Relaxed structures: BaSi2

In BaSi2, one Si atom in 16 (site 1 of 3) was replaced by Br, Mo or Cd. All runs used one cell of 24 atoms, in which the atoms and the lattice relaxed.

Br substituting for Si (site 1 of 3) in BaSi2 (Pnma), 1 in 16, spin-polarized, relaxed in PBEsol:
24
Lattice="0 -6.6705 0 -8.7016 0 -0.1222 -0.1576 0 -11.564" pbc="T T T"
Si -6.186 -1.668 -11.324
Ba -5.74 -5.003 -10.584
Si -0.496 -5.003 -9.967
Si -2.526 -6.16 -9.662
Si -2.526 -3.846 -9.662
Ba -0.231 -1.668 -9.319
Ba -4.513 -1.668 -8.082
Si -7.217 -6.22 -7.633
Si -7.217 -3.786 -7.633
Si -5.21 -5.003 -7.116
Ba -1.543 -5.003 -6.623
Si -1.711 -1.668 -6.177
Si -7.177 -5.003 -5.581
Ba -7.391 -1.668 -4.798
Si -3.716 -1.668 -4.782
Si -1.748 -2.867 -4.084
Si -1.748 -0.468 -4.084
Ba -4.43 -5.003 -3.901
Ba -8.709 -5.003 -2.09
Si -6.092 -2.869 -1.848
Si -6.092 -0.466 -1.848
Br -3.077 -5.003 -1.166
Si -8.048 -1.668 -1.131
Ba -2.965 -1.668 -1.136

Br substituting for Si (site 1 of 3) in BaSi2 (Pnma), 1 in 16, spin-polarized, relaxed in r2SCAN (doubtful):
24
Lattice="0 -6.7581 0 -8.9203 0 -0.1563 -0.2012 0 -11.9611" pbc="T T T"
Si -6.44 -1.69 -11.784
Ba -5.947 -5.069 -10.945
Si -0.671 -5.069 -10.459
Si -2.624 -6.238 -10.033
Si -2.624 -3.899 -10.033
Ba -0.236 -1.69 -9.597
Ba -4.586 -1.69 -8.334
Si -7.304 -6.278 -7.881
Si -7.304 -3.859 -7.881
Si -5.329 -5.069 -7.298
Ba -1.513 -5.069 -6.914
Si -1.789 -1.69 -6.317
Si -7.295 -5.069 -5.833
Ba -7.608 -1.69 -4.975
Si -3.793 -1.69 -4.973
Si -1.843 -2.885 -4.245
Si -1.843 -0.494 -4.245
Ba -4.568 -5.069 -4.006
Ba -0.047 -5.069 -2.101
Si -6.326 -2.885 -1.904
Si -6.326 -0.494 -1.904
Br -3.171 -5.069 -1.235
Ba -3.093 -1.69 -1.207
Si -8.26 -1.69 -1.15

Mo substituting for Si (site 1 of 3) in BaSi2 (Pnma), 1 in 16, spin-polarized, relaxed in PBEsol:
24
Lattice="0 -6.3773 0 -8.6088 0 0.3353 0.4228 0 -11.7051" pbc="T T T"
Si -1.193 -4.783 -11.448
Si -4.902 -1.594 -10.883
Ba -5.989 -4.783 -10.053
Si -2.701 -6.01 -10.032
Si -2.701 -3.556 -10.032
Ba 0.021 -1.594 -9.598
Ba -4.151 -1.594 -7.744
Si -6.887 -6.015 -7.149
Si -6.887 -3.551 -7.149
Ba -1.309 -4.783 -7.023
Si -4.876 -4.783 -6.738
Si -1.256 -1.594 -6.177
Si -6.749 -4.783 -5.125
Si -3.171 -1.594 -4.608
Ba -6.754 -1.594 -4.226
Si -1.169 -2.809 -4.14
Si -1.169 -0.379 -4.14
Ba -3.805 -4.783 -3.588
Ba -7.978 -4.783 -1.862
Si -5.391 -2.843 -1.275
Si -5.391 -0.345 -1.275
Ba -2.285 -1.594 -1.199
Si -7.402 -1.594 -0.624
Mo -4.139 -4.783 -0.351

Cd substituting for Si (site 1 of 3) in BaSi2 (Pnma), 1 in 16, relaxed in PBEsol:
24
Lattice="0 -6.7094 0 -8.7268 0 0.0026 0.0038 0 -11.4019" pbc="T T T"
Si -6.013 -1.677 -11.015
Ba -5.82 -5.032 -10.319
Si -0.478 -5.032 -9.954
Si -2.483 -6.25 -9.636
Si -2.483 -3.814 -9.636
Ba -0.15 -1.677 -9.254
Ba -4.433 -1.677 -7.932
Si -7.171 -6.259 -7.409
Si -7.171 -3.805 -7.409
Si -5.168 -5.032 -6.928
Ba -1.509 -5.032 -6.63
Si -1.645 -1.677 -6.086
Si -7.121 -5.032 -5.367
Si -3.641 -1.677 -4.693
Ba -7.329 -1.677 -4.618
Si -1.671 -2.876 -3.989
Si -1.671 -0.478 -3.989
Ba -4.31 -5.032 -3.684
Ba -8.629 -5.032 -2.054
Si -5.983 -2.882 -1.694
Si -5.983 -0.473 -1.694
Si -7.98 -1.677 -1.055
Ba -2.93 -1.677 -1.123
Cd -2.904 -5.032 -0.625

Cd substituting for Si (site 1 of 3) in BaSi2 (Pnma), 1 in 16, relaxed in r2SCAN:
24
Lattice="0 -6.822 0 -8.98 0 -0.0712 -0.0926 0 -11.686" pbc="T T T"
Si -6.361 -1.706 -11.374
Ba -6.129 -5.117 -10.588
Si -0.635 -5.117 -10.298
Si -2.581 -6.358 -10.01
Si -2.581 -3.875 -10.01
Ba -0.196 -1.706 -9.41
Ba -4.567 -1.706 -8.191
Si -7.312 -6.332 -7.599
Si -7.312 -3.901 -7.599
Si -5.323 -5.117 -7.076
Ba -1.504 -5.117 -6.847
Si -1.763 -1.706 -6.221
Si -7.262 -5.117 -5.562
Si -3.755 -1.706 -4.867
Ba -7.605 -1.706 -4.768
Si -1.8 -2.902 -4.143
Si -1.8 -0.509 -4.143
Ba -4.48 -5.117 -3.754
Ba -8.969 -5.117 -2.171
Si -6.267 -2.907 -1.757
Si -6.267 -0.504 -1.757
Ba -3.106 -1.706 -1.214
Si -8.241 -1.706 -1.089
Cd -3.054 -5.117 -0.639
